Relaxed structures: SrMg9Pd3

One point defect at a time was put into SrMg9Pd3: Mg vacancy (next to 7 Mg and 3 Pd); Pd vacancy (next to 10 Mg); Pd vacancy (next to 8 Mg and 2 Pd). The perfect cell has 26 atoms. Its lattice was held, and the atoms relaxed.

SrMg9Pd3 (P-1), relaxed in PBEsol (VASP):
{"group": "P-1", "cell": {"a": 5.609, "b": 7.349, "c": 7.504, "alpha": 81.92, "beta": 68.06, "gamma": 67.91}, "sites": [["Mg", "1c", 0, 0.5, 0], ["Mg", "2i", 0.0098, 0.3289, 0.644], ["Mg", "2i", 0.2904, 0.2157, 0.2294], ["Mg", "2i", 0.346, 0.6714, 0.6439], ["Mg", "2i", 0.4803, 0.7847, 0.229], ["Pd", "1b", 0, 0, 0.5], ["Pd", "1e", 0.5, 0.5, 0], ["Pd", "1f", 0.5, 0, 0.5], ["Sr", "1a", 0, 0, 0]]}

A neutral Mg vacancy (next to 7 Mg and 3 Pd) in SrMg9Pd3 (P-1), 26-atom cell, relaxed in PBEsol (VASP):
25
Lattice="-2.9257 0 -6.7754 -2.8041 6.9604 0.0333 8.2908 0 -6.9085" pbc="T T T"
Mg 3.031 4.67 -11.507
Mg 1.238 6.957 -10.251
Pd 6.824 0.073 -10.155
Mg 2.623 2.549 -9.135
Mg -0.279 4.494 -9.026
Mg 5.413 4.513 -8.994
Mg -0.064 1.544 -8.364
Mg 5.48 1.615 -8.356
Mg 2.698 5.366 -8.287
Mg -2.933 5.366 -7.878
Sr 2.722 0.077 -6.86
Pd -1.521 3.278 -6.888
Pd 6.907 3.32 -6.919
Pd 1.284 3.428 -6.856
Pd 4.087 3.465 -6.823
Mg -0.198 1.479 -5.359
Mg 2.684 5.317 -5.351
Mg 5.413 1.655 -5.333
Mg -0.092 4.439 -4.705
Mg 2.666 2.442 -4.578
Mg -2.815 2.685 -4.541
Mg -1.521 6.772 -3.449
Pd 1.319 6.905 -3.443
Mg -0.093 2.519 -2.354
Sr -0.073 0.192 -0.028

A neutral Pd vacancy (next to 10 Mg) in SrMg9Pd3 (P-1), 26-atom cell, relaxed in PBEsol (VASP):
25
Lattice="-2.9257 0 -6.7754 -2.8041 6.9604 0.0333 8.2908 0 -6.9085" pbc="T T T"
Mg 2.533 4.386 -11.472
Mg 1.207 6.945 -10.237
Mg 2.621 2.454 -9.11
Mg 5.515 4.394 -9.081
Mg -0.189 4.491 -9.055
Mg -0.075 1.595 -8.264
Mg 5.528 1.571 -8.343
Mg 2.712 5.315 -8.318
Mg -2.875 5.43 -8.217
Pd 4.062 3.43 -6.887
Sr 2.683 0 -6.842
Pd -1.501 3.53 -6.763
Pd 1.28 3.48 -6.825
Mg 5.436 1.53 -5.434
Mg 2.636 5.365 -5.386
Mg -0.151 1.645 -5.333
Mg -2.967 5.39 -5.307
Mg 2.75 2.469 -4.596
Mg -2.954 2.566 -4.569
Mg -0.06 4.507 -4.541
Pd 4.145 0 -3.454
Mg 1.354 0.015 -3.414
Mg 0.028 2.574 -2.179
Sr 0 0 0
Pd -1.402 3.48 0.017

A neutral Pd vacancy (next to 8 Mg and 2 Pd) in SrMg9Pd3 (P-1), 26-atom cell, relaxed in PBEsol (VASP):
25
Lattice="-2.9257 0 -6.7754 -2.8041 6.9604 0.0333 8.2908 0 -6.9085" pbc="T T T"
Mg 2.617 4.466 -11.406
Mg 4.024 0 -10.263
Pd -1.557 6.912 -10.155
Mg 2.626 2.494 -9.087
Mg -0.136 4.492 -9.07
Mg 5.441 4.454 -9.128
Mg -0.056 1.591 -8.314
Mg 5.527 1.57 -8.3
Mg 2.739 5.371 -8.328
Mg -2.885 5.326 -8.211
Pd 4.085 3.48 -6.859
Sr 5.49 6.911 -6.874
Sr 2.68 0.049 -6.843
Pd -4.307 3.485 -6.758
Pd 1.259 3.476 -6.826
Mg -0.162 1.635 -5.373
Mg 5.43 1.59 -5.389
Mg 2.643 5.391 -5.417
Mg -2.991 5.37 -5.27
Mg 2.729 2.507 -4.589
Mg -2.911 2.468 -4.514
Mg 0.015 4.525 -4.501
Pd -1.49 0.048 -3.429
Mg 1.341 0 -3.421
Mg -0.136 2.436 -2.308
